Relaxed structures: Ag4CuAl3

One point defect at a time was put into Ag4CuAl3: Al vacancy (next to 8 Ag and 4 Al); Ag vacancy (next to 4 Ag, 4 Al and 4 Cu). The perfect cell has 32 atoms. Its lattice was held, and the atoms relaxed.

Ag4CuAl3 (P2/m), relaxed in PBEsol:
{"group": "P2/m", "cell": {"a": 4.82, "b": 2.857, "c": 8.987, "beta": 91.26}, "sites": [["Ag", "1a", 0, 0, 0], ["Ag", "1c", 0, 0, 0.5], ["Ag", "2m", 0.3573, 0, 0.7491], ["Al", "1e", 0.5, 0.5, 0], ["Al", "2n", 0.1549, 0.5, 0.262], ["Cu", "1h", 0.5, 0.5, 0.5]]}

A neutral Al vacancy (next to 8 Ag and 4 Al) in Ag4CuAl3 (P2/m), 32-atom cell, relaxed in r2SCAN:
{"group": "C2/m", "cell": {"a": 9.742, "b": 11.44, "c": 10.203, "beta": 117.55}, "sites": [["Ag", "4h", 0, 0.1254, 0.5], ["Ag", "4h", 0, 0.3754, 0.5], ["Ag", "8j", 0.0506, 0.1244, 0.2479], ["Ag", "8j", 0.0565, 0.3755, 0.2521], ["Ag", "8j", 0.2484, 0.1245, 0.0039], ["Al", "2b", 0, 0.5, 0], ["Al", "4g", 0, 0.247, 0], ["Al", "4i", 0.1959, 0, 0.7436], ["Al", "4i", 0.2039, 0.5, 0.7415], ["Al", "8j", 0.2008, 0.253, 0.7409], ["Cu", "4f", 0.25, 0.25, 0.5], ["Cu", "4i", 0.2478, 0, 0.498]]}

A neutral Al vacancy (next to 8 Ag and 4 Al) in Ag4CuAl3 (P2/m), 32-atom cell, relaxed in PBEsol:
{"group": "C2/m", "cell": {"a": 9.64, "b": 11.429, "c": 10.104, "beta": 117.22}, "sites": [["Ag", "4h", 0, 0.1254, 0.5], ["Ag", "4h", 0, 0.3757, 0.5], ["Ag", "8j", 0.0541, 0.1244, 0.2482], ["Ag", "8j", 0.059, 0.3755, 0.2517], ["Ag", "8j", 0.2483, 0.1244, 0.0032], ["Al", "2b", 0, 0.5, 0], ["Al", "4g", 0, 0.2451, 0], ["Al", "4i", 0.1916, 0, 0.7431], ["Al", "4i", 0.2015, 0.5, 0.7427], ["Al", "8j", 0.1959, 0.2523, 0.7403], ["Cu", "4f", 0.25, 0.25, 0.5], ["Cu", "4i", 0.2479, 0, 0.4984]]}

A neutral Ag vacancy (next to 4 Ag, 4 Al and 4 Cu) in Ag4CuAl3 (P2/m), 32-atom cell, relaxed in r2SCAN:
{"group": "C2/m", "cell": {"a": 9.742, "b": 11.44, "c": 10.203, "beta": 117.55}, "sites": [["Ag", "2d", 0, 0.5, 0.5], ["Ag", "4e", 0.25, 0.25, 0], ["Ag", "4h", 0, 0.2427, 0.5], ["Ag", "4i", 0.0472, 0, 0.2731], ["Ag", "4i", 0.0527, 0.5, 0.253], ["Ag", "4i", 0.2469, 0, 0.0003], ["Ag", "8j", 0.0505, 0.2476, 0.2494], ["Al", "4g", 0, 0.1222, 0], ["Al", "4g", 0, 0.3745, 0], ["Al", "8j", 0.1973, 0.1214, 0.7316], ["Al", "8j", 0.2015, 0.3752, 0.7369], ["Cu", "8j", 0.2454, 0.3703, 0.4982]]}

A neutral Ag vacancy (next to 4 Ag, 4 Al and 4 Cu) in Ag4CuAl3 (P2/m), 32-atom cell, relaxed in PBEsol:
{"group": "C2/m", "cell": {"a": 9.64, "b": 11.429, "c": 10.104, "beta": 117.22}, "sites": [["Ag", "2d", 0, 0.5, 0.5], ["Ag", "4e", 0.25, 0.25, 0], ["Ag", "4h", 0, 0.2446, 0.5], ["Ag", "4i", 0.0502, 0, 0.2712], ["Ag", "4i", 0.0554, 0.5, 0.2532], ["Ag", "4i", 0.2474, 0, 0.9999], ["Ag", "8j", 0.0536, 0.2477, 0.2498], ["Al", "4g", 0, 0.1223, 0], ["Al", "4g", 0, 0.3746, 0], ["Al", "8j", 0.1924, 0.121, 0.7297], ["Al", "8j", 0.1978, 0.3751, 0.7373], ["Cu", "8j", 0.2461, 0.371, 0.4985]]}
